Crystal record: HfNb3O8 (I-42m)

This crystal was built from HfZr3O8 (I-42m; itself made from ZrO2 by substitution) by replacing Zr by Nb.

Method
We optimised the atoms and lattice with plane-wave PBEsol in VASP, keeping the symmetry. For comparison we relaxed it with the machine-learned potential SevenNet-l3i5.

Computing times, on virtual CPUs of a shared server
Method | k-points | One run
PBEsol (VASP) | 9×9×9 | 3.2 min on 4 CPUs
SevenNet-l3i5 | n/a | under 1 s on 1 CPU
One run is the wall time to compute the 12-atom cell from scratch, at fixed geometry with those k-points, plus any analysis of its bands, orbitals and charges, which differs between methods.

The density of states is a broadened average over interpolated bands, and can be 20% or more from the value at the Fermi level itself. The orbitals' densities at the program's own Fermi level add up to more than the PBEsol density of states. Two such values in three are over 10% too low, and some by half.

Structure
data_HfNb3O8
_symmetry_space_group_name_H-M 'I-42m'
_symmetry_Int_Tables_number 121
_cell_length_a 4.996
_cell_length_b 4.996
_cell_length_c 10.08
_cell_angle_alpha 90
_cell_angle_beta 90
_cell_angle_gamma 90
loop_
_atom_site_label
_atom_site_fract_x
_atom_site_fract_y
_atom_site_fract_z
O1 0.2729 0.2729 0.1491
O2 0.265 0.265 0.3971
Nb1 0 0 0
Nb2 0 0.5 0.25
Hf1 0 0 0.5

Stability
At 0 K, SevenNet-l3i5 finds it unstable against strain.

Properties
Formation energy (eV/atom): PBEsol gives −2.748, SevenNet-l3i5 gives −2.589
Volume per atom (Å³): PBEsol gives 10.48, SevenNet-l3i5 gives 11.21
Density of states within 0.4 eV of E_F (states/eV per atom): PBEsol gives 0.77

It has no band gap in PBEsol, and the states at the Fermi level are mainly Nb d.